Relaxed structures: CoAgCu

Films of CoAgCu with (11-20) faces were cut to different thicknesses. Each has the bulk's composition, and bare surfaces. The in-plane lattice was held at the bulk's, and all atoms relaxed.

The (11-20) surface of CoAgCu (P3m1), 4.0 Å film, spin-polarized, not the ground state, relaxed in PBEsol:
9
Lattice="6.4537 0 0 0 4.5716 0 0 0 15.6394" pbc="T T F"
Ag 4.259 0.753 6.359
Cu 0.129 2.3 6.626
Co 2.059 3.791 6.771
Cu 6.447 0.09 7.82
Co 2.102 1.489 7.82
Ag 4.37 3.02 7.82
Co 2.059 3.791 8.868
Cu 0.129 2.3 9.013
Ag 4.259 0.753 9.281

The (11-20) surface of CoAgCu (P3m1), 5.3 Å film, spin-polarized, not the ground state, relaxed in PBEsol:
12
Lattice="6.4537 0 0 0 4.5716 0 0 0 16.9591" pbc="T T F"
Ag 4.269 0.732 6.324
Cu 0.13 2.322 6.714
Co 2.058 3.806 6.918
Ag 4.34 3.002 7.723
Cu 0.013 0.091 7.765
Co 2.098 1.477 7.81
Co 2.098 3.763 9.149
Ag 4.34 0.716 9.236
Cu 0.013 2.377 9.194
Co 2.058 1.52 10.041
Cu 0.13 0.036 10.245
Ag 4.269 3.018 10.635

The (11-20) surface of CoAgCu (P3m1), 6.6 Å film, spin-polarized, not the ground state, relaxed in PBEsol:
15
Lattice="6.4537 0 0 0 4.5716 0 0 0 18.2788" pbc="T T F"
Ag 4.251 0.735 6.281
Cu 0.159 2.296 6.692
Co 2.057 3.824 6.915
Ag 4.355 3.003 7.679
Cu 0.015 0.076 7.828
Co 2.085 1.501 7.919
Ag 4.294 0.717 9.139
Cu 0.07 2.341 9.139
Co 2.061 3.787 9.139
Co 2.085 1.501 10.36
Cu 0.015 0.076 10.451
Ag 4.355 3.003 10.6
Co 2.057 3.824 11.363
Cu 0.159 2.296 11.587
Ag 4.251 0.735 11.998
